Relaxed structures: Ca2Ti2MnO8

Films of Ca2Ti2MnO8 with (110) faces were cut to different thicknesses. Each has the bulk's composition, and bare surfaces. Indices refer to the conventional cell of the ordered crystal (C2/m). The in-plane lattice was held at the bulk's, and all atoms relaxed.

The (110) surface of Ca2Ti2MnO8 (C2/m), 5.2 Å film, spin-polarized, relaxed in PBEsol:
13
Lattice="4.9213 0 0 -1.9054 5.9869 0 0 0 17.0791" pbc="T T F"
O 2.339 5.421 6.537
O 1.489 2.664 6.891
Ca 2.317 0.513 7.075
Ti 2.8 3.952 7.317
O -0.35 4.498 7.876
O 3.93 1.976 8.025
Mn 0.555 2.954 8.54
O 2.102 3.931 9.054
O 1.461 1.409 9.203
Ti 3.231 1.955 9.762
Ca -1.206 5.394 10.004
O -0.378 3.243 10.188
O 3.693 0.486 10.542

The (110) surface of Ca2Ti2MnO8 (C2/m), 10.4 Å film, spin-polarized, relaxed in PBEsol:
26
Lattice="4.9213 0 0 -1.9054 5.9869 0 0 0 22.2868" pbc="T T F"
O 2.346 5.441 6.588
O 1.45 2.686 6.845
Ca 2.314 0.539 7.076
Ti 2.783 3.943 7.33
O -0.358 4.501 7.862
O 3.838 2.055 8.047
Mn 0.495 2.939 8.47
O 1.425 1.379 9.107
O 2.076 3.899 9.073
Ti 3.039 2.076 9.874
Ca -1.261 5.423 10.011
O -0.354 3.231 10.155
O 3.603 0.466 10.598
O 2.429 2.407 11.689
O -0.441 5.63 12.132
Ca 0.467 3.438 12.276
Ti 2.993 0.798 12.412
O -0.314 1.495 13.18
O 2.05 4.962 13.214
Mn -1.29 5.922 13.817
O 2.194 0.819 14.239
O -0.437 4.36 14.425
Ti 1.344 4.918 14.957
Ca 3.718 2.335 15.211
O 4.581 0.187 15.442
O 1.781 3.42 15.699

The (110) surface of Ca2Ti2MnO8 (C2/m), 15.6 Å film, spin-polarized, relaxed in PBEsol:
39
Lattice="4.9213 0 0 -1.9054 5.9869 0 0 0 27.4945" pbc="T T F"
O 2.336 5.436 6.587
O 1.44 2.682 6.842
Ca 2.31 0.539 7.078
Ti 2.773 3.936 7.325
O -0.367 4.499 7.856
O 3.829 2.053 8.05
Mn 0.483 2.936 8.468
O 1.417 1.382 9.106
O 2.067 3.896 9.07
Ti 3.024 2.089 9.886
Ca -1.276 5.424 9.983
O -0.362 3.232 10.152
O 3.589 0.464 10.594
O 2.428 2.406 11.698
O -0.475 5.642 12.093
Ca 0.473 3.456 12.281
Ti 2.99 0.767 12.399
O -0.326 1.496 13.165
O 1.977 5.021 13.244
Mn -1.35 5.907 13.747
O 2.15 0.806 14.25
O -0.469 4.332 14.329
Ti 1.136 5.061 15.095
Ca 3.654 2.372 15.214
O 4.601 0.186 15.401
O 1.699 3.421 15.797
O 0.537 5.363 16.9
O -0.433 2.595 17.342
Ca 0.481 0.403 17.512
Ti 1.103 3.738 17.609
O 2.059 1.931 18.424
O 2.71 4.445 18.389
Mn 3.643 2.892 19.027
O 0.298 3.774 19.445
O 4.494 1.329 19.639
Ti 1.354 1.891 20.17
Ca 1.816 5.288 20.417
O 2.686 3.146 20.653
O 1.79 0.391 20.907
